Relaxed structures: Nb2WMo

The amount of Sc in Nb2WMo was varied, by putting it in place of one Nb atom in cells of 32, 16 and 8 atoms. In each cell the atoms and the lattice relaxed.

Nb2WMo (P2/m), relaxed in PBE (Quantum ESPRESSO):
{"group": "P2/m", "cell": {"a": 2.802, "b": 4.556, "c": 5.356, "beta": 99.93}, "sites": [["Mo", "1g", 0.5, 0, 0.5], ["Nb", "2n", 0.2541, 0.5, 0.7498], ["W", "1a", 0, 0, 0]]}

Nb2WMo (P2/m), relaxed in r2SCAN (VASP):
{"group": "P2/m", "cell": {"a": 2.802, "b": 4.548, "c": 5.354, "beta": 99.84}, "sites": [["Mo", "1g", 0.5, 0, 0.5], ["Nb", "2n", 0.2536, 0.5, 0.7503], ["W", "1a", 0, 0, 0]]}

Sc substituting for Nb in Nb2WMo (P2/m), 6.25% Sc, relaxed in PBE (Quantum ESPRESSO):
32
Lattice="4.6985 4.5663 5.2709 -4.6985 4.5663 -5.2709 -6.5269 4.5663 5.283" pbc="T T T"
Mo -3.759 4.539 -2.617
Nb -1.852 2.283 -1.32
Nb -7.477 6.849 -1.317
Nb -4.653 6.849 -1.325
Nb -1.841 6.849 -1.276
W -2.805 4.569 0.003
W -8.413 9.105 -0.011
W -2.805 9.129 0.003
Nb -0.977 2.283 1.322
Nb -6.551 6.849 1.312
Nb -3.748 6.849 1.325
Nb -0.946 6.849 1.333
Mo -4.667 4.57 2.642
Mo -1.857 4.566 2.64
Mo -7.484 9.144 2.636
Mo -4.667 9.129 2.642
Mo -1.857 9.133 2.64
Mo 0.94 4.594 2.654
Nb -5.602 6.849 3.923
Nb -2.794 6.849 3.972
Nb 0.029 6.849 3.958
Nb -5.594 11.416 3.964
W -6.514 4.577 5.294
W -0.917 4.567 5.276
W -6.514 9.122 5.294
W -0.917 9.132 5.276
W -3.715 9.16 5.26
Sc -4.674 6.849 6.609
Nb -1.829 6.849 6.597
Nb 0.948 6.849 6.595
Nb -4.661 11.416 6.6
Mo -2.786 9.121 7.907

Sc substituting for Nb in Nb2WMo (P2/m), 12.5% Sc, relaxed in PBE (Quantum ESPRESSO):
16
Lattice="-0.9022 4.5533 5.3021 -0.9022 -4.5533 5.3021 4.717 0 5.31" pbc="T T T"
Mo 0.945 -0.028 2.669
Nb 0.032 -2.277 3.949
Nb 0.037 2.277 3.954
W -0.891 -4.546 5.312
W -0.891 -0.008 5.312
W 1.917 0.029 5.285
Sc 0.956 -2.277 6.637
Nb 0.968 2.277 6.633
Mo 0.042 0.028 7.972
Mo 2.854 -0.009 7.951
Nb 1.959 -2.277 9.309
Nb 1.948 2.277 9.309
W 1.014 -0.029 10.588
Nb 2.911 2.277 11.918
Nb 2.832 -2.277 11.953
Mo 1.951 0.009 13.253

Sc substituting for Nb in Nb2WMo (P2/m), 25% Sc, relaxed in PBE (Quantum ESPRESSO):
8
Lattice="-2.8361 4.5474 -0.0087 -2.8361 -4.5474 -0.0087 1.9344 0 5.3151" pbc="T T T"
Sc -0.96 -2.274 1.331
Nb -0.951 2.274 1.324
Mo -1.889 0.047 2.651
Mo -1.889 4.5 2.651
Nb -2.787 -2.274 3.974
Nb -2.784 2.274 3.972
W -0.879 -4.503 5.301
W -0.879 -0.045 5.301

Sc substituting for Nb in Nb2WMo (P2/m), 25% Sc, relaxed in r2SCAN (VASP):
8
Lattice="-2.8345 4.5381 -0.0077 -2.8345 -4.5381 -0.0077 1.9313 0 5.3172" pbc="T T T"
Sc -0.957 -2.269 1.329
Nb -0.949 2.269 1.321
Mo -1.892 0.047 2.65
Mo -1.892 4.491 2.65
Nb -2.789 -2.269 3.98
Nb -2.787 2.269 3.979
W -0.877 -4.491 5.307
W -0.877 -0.047 5.307
